Crystal record: Cu3Al3VO8 (R-3m)

The starting structure is that of Li3Co3MnO8 (R-3m), with Mn replaced by V, Li replaced by Cu, and Co replaced by Al.

Method
VASP relaxed the atoms and the lattice in PBE+U, with PBE PAW potentials (O, Al, V_pv, Cu), a 520 eV cutoff, Gaussian smearing of 0.05 eV, U = 3.25 eV on V d and 5×5×5 k-points along the computed cell's own vectors. r2SCAN was run once at that geometry, with no U, from the same starting spins. The spins are collinear and spin–orbit coupling is left out, so no moment has an orbital part. An atom's moment is the part within a sphere round it, so the atoms' moments needn't add up to the cell's. In a test, such moments on V to Ni lay typically 0.2 to 0.4 μB from measured ordered moments.

Computing times, on virtual CPUs of a shared server
Method | k-points | Work | Runs | Total CPU time
PBE+U (VASP) | 5×5×5 | 1 cell of 15 atoms, relaxed | 5 | 1.8 h
r2SCAN (VASP) | 5×5×5 | 1 cell of 15 atoms, fixed geometry | 1 | 1.9 h
A total includes any relaxation, mostly from another method's geometry, and further runs for band edges, spin states, other properties or references, whose cells and meshes can differ.

A machine-learned potential finds that the relaxed structure, once disturbed, distorts and gains about 220 meV per atom or more. In a metal, r2SCAN tends to overstate moments. The PBE+U formation energy is against the pure elements, each relaxed by the same method but with no U on V. It includes the fitted corrections of Wang et al. (2021) that the Materials Project uses: −0.687 eV for each O and −1.700 eV for each V. In a test on known compounds, such values lay typically 0.05 eV per atom from measured enthalpies, and over 0.18 in one case of ten. It doesn't show whether the crystal is stable against other compounds.

Structure
The crystal is trigonal (R-3m). Its 15-atom cell in POSCAR format:
Cu3Al3VO8
1.0
2.9049 1.6772 5.1273
-2.9049 1.6772 5.1273
0 -3.3543 5.1273
O Al V Cu
8 3 1 3
Direct
0.7191 0.2386 0.2386
0.2386 0.7191 0.2386
0.2386 0.2386 0.7191
0.7335 0.7335 0.7335
0.2665 0.2665 0.2665
0.7614 0.7614 0.2809
0.7614 0.2809 0.7614
0.2809 0.7614 0.7614
0.5 0.5 0
0.5 0 0.5
0 0.5 0.5
0 0 0
0 0.5 0
0.5 0 0
0 0 0.5

Spin moments in μB, in the same order of atoms:
PBE+U: −0.03 −0.03 −0.03 −0.04 −0.04 −0.03 −0.03 −0.03 0.00 0.00 0.00 1.81 −0.23 −0.23 −0.23
r2SCAN: −0.02 −0.02 −0.02 −0.03 −0.03 −0.02 −0.02 −0.02 0.00 0.00 0.00 1.56 −0.17 −0.17 −0.17

Results
Net spin moment of the 15-atom cell: PBE+U gives 1.00 μB, r2SCAN gives 1.00 μB
Formation energy: PBE+U gives −2.164 eV/atom
Volume: PBE+U gives 9.99 Å³ per atom

In PBE+U the state given has parallel spins, and no gap or one of under 0.1 eV. Its spins started with sizes of 3 μB on V and 1 μB on Cu. The crystal was relaxed from a start with parallel spins. No other order was tried, so the true one is left open. The relaxation kept the symmetry of the atoms and their starting spins. Any distortions of under 0.02 Å were then averaged out.